Relaxed structures: CuPbF6

One point defect at a time was put into CuPbF6: Pb-on-Cu antisite; Pb vacancy. The perfect cell has 32 atoms. Its lattice was held, and the atoms relaxed.

CuPbF6 (P-1), spin-polarized, relaxed in PBEsol:
{"group": "P-1", "cell": {"a": 5.362, "b": 5.371, "c": 5.601, "alpha": 61.64, "beta": 89.95, "gamma": 60.7}, "sites": [["Cu", "1f", 0.5, 0, 0.5], ["F", "2i", 0.1495, 0.4866, 0.2554], ["F", "2i", 0.26, 0.8893, 0.7352], ["F", "2i", 0.3732, 0.8947, 0.257], ["Pb", "1a", 0, 0, 0]]}

A neutral Pb-on-Cu antisite in CuPbF6 (P-1), 32-atom cell, spin-polarized, relaxed in PBEsol:
32
Lattice="-5.3804 -3.0234 -4.6993 -0.2306 6.4037 -4.5803 8.1483 -4.589 -0.1687" pbc="T T T"
F -3.79 3.237 -8.295
F 1.606 0.105 -8.059
F -0.651 1.862 -8.131
Cu -0.121 0.257 -7.053
F 0.551 -1.398 -6.152
F 3.674 -3.014 -6.099
F 1.148 -4.35 -6.033
F -1.735 -3.357 -5.893
F -1.756 0.359 -5.925
F -4.776 -1.338 -5.826
F 0.718 1.428 -5.787
F 3.379 0.245 -5.7
F -1.884 3.232 -5.681
Pb 0.085 -2.964 -4.848
Pb -2.806 1.69 -4.64
Pb 2.452 1.756 -4.6
F 4.421 -4.441 -3.767
F 1.819 -2.636 -3.662
F -0.842 -1.453 -3.748
F 7.313 0.129 -3.622
F 4.272 2.148 -3.555
F 4.293 -1.568 -3.524
F 1.39 3.141 -3.415
F 1.986 0.189 -3.297
F -1.137 1.805 -3.349
Cu 2.658 -1.466 -2.395
Pb -2.69 -1.512 -2.35
Cu -0.115 3.202 -2.29
F 0.931 -1.314 -1.389
F 3.188 -3.071 -1.317
F 6.327 -4.446 -1.154
Pb 0 0 0

A neutral Pb vacancy in CuPbF6 (P-1), 32-atom cell, spin-polarized, relaxed in PBEsol:
{"group": "P-1", "cell": {"a": 7.757, "b": 7.876, "c": 9.353, "alpha": 65.55, "beta": 66.29, "gamma": 86.81}, "sites": [["Cu", "1c", 0, 0.5, 0], ["Cu", "1d", 0.5, 0, 0], ["Cu", "2i", 0.2555, 0.2488, 0.4979], ["F", "2i", 0.0134, 0.7319, 0.4449], ["F", "2i", 0.0273, 0.6776, 0.0545], ["F", "2i", 0.0704, 0.6875, 0.7514], ["F", "2i", 0.2052, 0.0891, 0.7152], ["F", "2i", 0.2378, 0.0456, 0.4319], ["F", "2i", 0.2622, 0.0239, 0.063], ["F", "2i", 0.2647, 0.4657, 0.9456], ["F", "2i", 0.2791, 0.4705, 0.5398], ["F", "2i", 0.3105, 0.426, 0.2607], ["F", "2i", 0.4482, 0.8271, 0.2355], ["F", "2i", 0.4614, 0.777, 0.9489], ["F", "2i", 0.4743, 0.7594, 0.5698], ["Pb", "1e", 0.5, 0.5, 0], ["Pb", "2i", 0.2509, 0.755, 0.4945]]}
